Relaxed structures: SnInO4

Biaxial strain was applied to SnInO4 in the (110) plane. Positive strain is tensile. The atoms and the rest of the lattice relaxed, so that the only stress is the imposed one.

SnInO4 (I-4m2), -1.2% biaxial strain in the (110) plane, relaxed in r2SCAN (VASP):
{"group": "F222", "cell": {"a": 5.676, "b": 5.84, "c": 10.346}, "sites": [["In", "4a", 0, 0, 0], ["O", "8g", 0, 0, 0.2163], ["O", "8h", 0.25, 0.25, 0.0529], ["Sn", "4c", 0.25, 0.25, 0.25]]}

SnInO4 (I-4m2), -1.2% biaxial strain in the (110) plane, relaxed in PBEsol (VASP):
{"group": "F222", "cell": {"a": 5.693, "b": 5.86, "c": 10.328}, "sites": [["In", "4a", 0, 0, 0], ["O", "8g", 0, 0, 0.2153], ["O", "8h", 0.25, 0.25, 0.0525], ["Sn", "4c", 0.25, 0.25, 0.25]]}

SnInO4 (I-4m2), -2.4% biaxial strain in the (110) plane, relaxed in r2SCAN (VASP):
{"group": "F222", "cell": {"a": 5.608, "b": 5.935, "c": 10.22}, "sites": [["In", "4a", 0, 0, 0], ["O", "8g", 0, 0, 0.2177], ["O", "8h", 0.25, 0.25, 0.0512], ["Sn", "4c", 0.25, 0.25, 0.25]]}

SnInO4 (I-4m2), -2.4% biaxial strain in the (110) plane, relaxed in PBEsol (VASP):
{"group": "F222", "cell": {"a": 5.624, "b": 5.957, "c": 10.202}, "sites": [["In", "4a", 0, 0, 0], ["O", "8g", 0, 0, 0.2167], ["O", "8h", 0.25, 0.25, 0.0507], ["Sn", "4c", 0.25, 0.25, 0.25]]}

SnInO4 (I-4m2), -3.6% biaxial strain in the (110) plane, relaxed in r2SCAN (VASP):
{"group": "F222", "cell": {"a": 5.539, "b": 6.031, "c": 10.094}, "sites": [["In", "4a", 0, 0, 0], ["O", "8g", 0, 0, 0.2193], ["O", "8h", 0.25, 0.25, 0.0493], ["Sn", "4c", 0.25, 0.25, 0.25]]}

SnInO4 (I-4m2), -3.6% biaxial strain in the (110) plane, relaxed in PBEsol (VASP):
{"group": "F222", "cell": {"a": 5.555, "b": 6.055, "c": 10.077}, "sites": [["In", "4a", 0, 0, 0], ["O", "8g", 0, 0, 0.2183], ["O", "8h", 0.25, 0.25, 0.0489], ["Sn", "4c", 0.25, 0.25, 0.25]]}

SnInO4 (I-4m2), -3.6% biaxial strain in the (110) plane, other dimensions held, relaxed in r2SCAN (VASP):
{"group": "F222", "cell": {"a": 5.539, "b": 5.745, "c": 10.094}, "sites": [["In", "4a", 0, 0, 0], ["O", "8g", 0, 0, 0.2186], ["O", "8h", 0.25, 0.25, 0.0492], ["Sn", "4c", 0.25, 0.25, 0.25]]}

SnInO4 (I-4m2), -3.6% biaxial strain in the (110) plane, other dimensions held, relaxed in PBEsol (VASP):
{"group": "F222", "cell": {"a": 5.555, "b": 5.762, "c": 10.077}, "sites": [["In", "4a", 0, 0, 0], ["O", "8g", 0, 0, 0.2179], ["O", "8h", 0.25, 0.25, 0.0488], ["Sn", "4c", 0.25, 0.25, 0.25]]}
